Crystal record: WIrRh2 (Cmcm)

This crystal was built from WIr3 (P63/mmc) by replacing 66.7% of the Ir by Rh in an ordered pattern.

Method
Structure relaxed by r2SCAN in our DFT code. Relaxed separately: the hybrid HSE06 (our DFT code) and PBEsol (our DFT code).

Computing times, on virtual CPUs of a shared AMD EPYC server
Method | k-points | One run
r2SCAN (our DFT code) | 8×8×9 | 77 s on 1 CPU
r2SCAN (VASP) | 8×8×9 | not given
PBEsol (our DFT code) | 8×8×9 | 46 s on 1 CPU
LAK (VASP) | 8×8×9 | not given
HSE06 (our DFT code) | 7×7×7 | 35 s on 8 CPUs
RPA@r2SCAN (VASP) | n/a | not given
One run is the wall time to compute the 8-atom cell from scratch, at fixed geometry with those k-points, plus any analysis of its bands, orbitals and charges, which differs between methods. The RPA's time for a cell covers about twenty starts of its program, on the primitive cell and several k-meshes, which count as one run.

HSE06 tends to make a metal's bands too wide and its moments too large, so a GGA is often nearer to measurement. The density of states is a broadened average over interpolated bands, and can be 20% or more from the value at the Fermi level itself.

Structure
The crystal is orthorhombic (Cmcm). Its primitive cell in POSCAR format:
WIrRh2
1.0
5.4679 0 0
-2.7339 4.7546 0
0 0 4.3616
W Ir Rh
2 2 4
Direct
0.3317 0.6634 0.25
0.6683 0.3366 0.75
0.8331 0.6663 0.25
0.1669 0.3337 0.75
0.1689 0.8362 0.75
0.8311 0.1638 0.25
0.3327 0.1638 0.25
0.6673 0.8362 0.75

Stability
At 0 K, r2SCAN finds no imaginary vibration at the zone centre. Its r2SCAN energy of mixing from WIr3 and WRh3 in the P63/mmc structure is −7 meV/atom. The RPA's numerical error is about 5 meV per atom in a crystal with a clear gap and 15 in one without, or at times three times that, so it doesn't resolve smaller differences. Between two structures, the frozen 4f shell of W can add up to 5 meV per atom for each 1% by which their volumes differ. In RPA@r2SCAN (VASP), at the r2SCAN geometry, this crystal's formation energy from the elements is −0.331 eV/atom, and its energy of mixing from WIr3 and WRh3 in the P63/mmc structure is −12.0 meV/atom.

Properties
Property | r2SCAN | HSE06 | PBEsol
Formation energy (eV/atom) | −0.315 | −0.379 | −0.330
Volume per atom (Å³) | 14.17 | 13.96 | 14.00
Bulk modulus (GPa) | n/a | n/a | 343
Density of states within 0.4 eV of E_F (states/eV per atom) | 0.66 | 0.52 | 0.67
Shear modulus (GPa) | n/a | n/a | 177
Debye temperature from elasticity (K) | n/a | n/a | 441

It has no band gap in r2SCAN, and the states at the Fermi level are mainly Rh d and Ir d. It has none in HSE06 either.